Relaxed structures: Sc3S2

Shear strain was applied to Sc3S2 between [11-20] and [0001]. The strain is the decrease of the right angle between them, in hundredths of a radian. Only the atoms relaxed in the strained cells.

Sc3S2 (R-3m), relaxed in HSE06 (our DFT code):
{"group": "R-3m", "cell": {"a": 3.578, "c": 26.261}, "sites": [["S", "6c", 0, 0, 0.3916], ["Sc", "3a", 0, 0, 0], ["Sc", "6c", 0, 0, 0.2153]]}

Sc3S2 (R-3m), relaxed in HSE12 (our DFT code):
{"group": "R-3m", "cell": {"a": 3.572, "c": 26.296}, "sites": [["S", "6c", 0, 0, 0.3915], ["Sc", "3a", 0, 0, 0], ["Sc", "6c", 0, 0, 0.215]]}

Sc3S2 (R-3m), +2.25% shear strain between [11-20] and [0001], relaxed in r2SCAN (our DFT code):
{"group": "P-1", "cell": {"a": 3.593, "b": 3.593, "c": 8.967, "alpha": 89.37, "beta": 79.09, "gamma": 60.0}, "sites": [["S", "2i", 0.2204, 0.3879, 0.1756], ["Sc", "1a", 0, 0, 0], ["Sc", "2i", 0.437, 0.7789, 0.3532]]}

Sc3S2 (R-3m), +2.25% shear strain between [11-20] and [0001], relaxed in PBEsol (our DFT code):
{"group": "P-1", "cell": {"a": 3.552, "b": 3.552, "c": 8.837, "alpha": 89.37, "beta": 79.05, "gamma": 60.0}, "sites": [["S", "2i", 0.2202, 0.3878, 0.1769], ["Sc", "1a", 0, 0, 0], ["Sc", "2i", 0.4392, 0.7772, 0.3517]]}

Sc3S2 (R-3m), +2.25% shear strain between [11-20] and [0001], relaxed in HSE06 (our DFT code):
{"group": "P-1", "cell": {"a": 3.578, "b": 3.578, "c": 8.955, "alpha": 89.37, "beta": 79.12, "gamma": 60.0}, "sites": [["S", "2i", 0.2204, 0.3881, 0.175], ["Sc", "1a", 0, 0, 0], ["Sc", "2i", 0.4352, 0.7804, 0.354]]}

Sc3S2 (R-3m), +2.25% shear strain between [11-20] and [0001], relaxed in HSE12 (our DFT code):
{"group": "P-1", "cell": {"a": 3.572, "b": 3.572, "c": 8.965, "alpha": 89.37, "beta": 79.15, "gamma": 60.0}, "sites": [["S", "2i", 0.2207, 0.388, 0.1744], ["Sc", "1a", 0, 0, 0], ["Sc", "2i", 0.4341, 0.7811, 0.355]]}

Sc3S2 (R-3m), +2.25% shear strain between [11-20] and [0001], relaxed in LDA (CP2K):
{"group": "P-1", "cell": {"a": 3.52, "b": 3.52, "c": 8.725, "alpha": 89.37, "beta": 79.01, "gamma": 60.0}, "sites": [["S", "2i", 0.2203, 0.3874, 0.1774], ["Sc", "1a", 0, 0, 0], ["Sc", "2i", 0.4408, 0.7758, 0.3512]]}

Sc3S2 (R-3m), +4.5% shear strain between [11-20] and [0001], relaxed in r2SCAN (our DFT code):
{"group": "P-1", "cell": {"a": 3.593, "b": 3.593, "c": 8.929, "alpha": 88.74, "beta": 79.68, "gamma": 60.01}, "sites": [["S", "2i", 0.2249, 0.3839, 0.1757], ["Sc", "1a", 0, 0, 0], ["Sc", "2i", 0.4437, 0.7731, 0.353]]}

Sc3S2 (R-3m), +4.5% shear strain between [11-20] and [0001], relaxed in PBEsol (our DFT code):
{"group": "P-1", "cell": {"a": 3.553, "b": 3.553, "c": 8.8, "alpha": 88.74, "beta": 79.64, "gamma": 60.01}, "sites": [["S", "2i", 0.2254, 0.3833, 0.177], ["Sc", "1a", 0, 0, 0], ["Sc", "2i", 0.4474, 0.7703, 0.3514]]}

Sc3S2 (R-3m), +4.5% shear strain between [11-20] and [0001], relaxed in HSE06 (our DFT code):
{"group": "P-1", "cell": {"a": 3.578, "b": 3.578, "c": 8.918, "alpha": 88.74, "beta": 79.71, "gamma": 60.01}, "sites": [["S", "2i", 0.2244, 0.3846, 0.175], ["Sc", "1a", 0, 0, 0], ["Sc", "2i", 0.4404, 0.7759, 0.3538]]}

Sc3S2 (R-3m), +4.5% shear strain between [11-20] and [0001], relaxed in HSE12 (our DFT code):
{"group": "P-1", "cell": {"a": 3.572, "b": 3.572, "c": 8.927, "alpha": 88.74, "beta": 79.75, "gamma": 60.01}, "sites": [["S", "2i", 0.2245, 0.3846, 0.1745], ["Sc", "1a", 0, 0, 0], ["Sc", "2i", 0.4387, 0.7771, 0.3548]]}

Sc3S2 (R-3m), +4.5% shear strain between [11-20] and [0001], relaxed in LDA (CP2K):
{"group": "P-1", "cell": {"a": 3.52, "b": 3.52, "c": 8.688, "alpha": 88.74, "beta": 79.6, "gamma": 60.01}, "sites": [["S", "2i", 0.226, 0.3825, 0.1774], ["Sc", "1a", 0, 0, 0], ["Sc", "2i", 0.4504, 0.7677, 0.3509]]}

Sc3S2 (R-3m), +6.75% shear strain between [11-20] and [0001], relaxed in r2SCAN (our DFT code):
{"group": "P-1", "cell": {"a": 3.594, "b": 3.594, "c": 8.893, "alpha": 88.1, "beta": 80.28, "gamma": 60.03}, "sites": [["S", "2i", 0.2302, 0.3798, 0.1758], ["Sc", "1a", 0, 0, 0], ["Sc", "2i", 0.4522, 0.7667, 0.3526]]}

Sc3S2 (R-3m), +6.75% shear strain between [11-20] and [0001], relaxed in PBEsol (our DFT code):
{"group": "P-1", "cell": {"a": 3.553, "b": 3.553, "c": 8.763, "alpha": 88.1, "beta": 80.24, "gamma": 60.03}, "sites": [["S", "2i", 0.2313, 0.3786, 0.177], ["Sc", "1a", 0, 0, 0], ["Sc", "2i", 0.4577, 0.7625, 0.3509]]}

Sc3S2 (R-3m), +6.75% shear strain between [11-20] and [0001], relaxed in HSE06 (our DFT code):
{"group": "P-1", "cell": {"a": 3.579, "b": 3.579, "c": 8.881, "alpha": 88.1, "beta": 80.31, "gamma": 60.03}, "sites": [["S", "2i", 0.2289, 0.381, 0.1752], ["Sc", "1a", 0, 0, 0], ["Sc", "2i", 0.4469, 0.7709, 0.3535]]}

Sc3S2 (R-3m), +6.75% shear strain between [11-20] and [0001], relaxed in HSE12 (our DFT code):
{"group": "P-1", "cell": {"a": 3.572, "b": 3.572, "c": 8.89, "alpha": 88.1, "beta": 80.35, "gamma": 60.03}, "sites": [["S", "2i", 0.2287, 0.3812, 0.1746], ["Sc", "1a", 0, 0, 0], ["Sc", "2i", 0.4444, 0.7726, 0.3545]]}

Sc3S2 (R-3m), +6.75% shear strain between [11-20] and [0001], relaxed in LDA (CP2K):
{"group": "P-1", "cell": {"a": 3.52, "b": 3.52, "c": 8.652, "alpha": 88.1, "beta": 80.2, "gamma": 60.03}, "sites": [["S", "2i", 0.2325, 0.3774, 0.1774], ["Sc", "1a", 0, 0, 0], ["Sc", "2i", 0.4621, 0.7587, 0.3503]]}
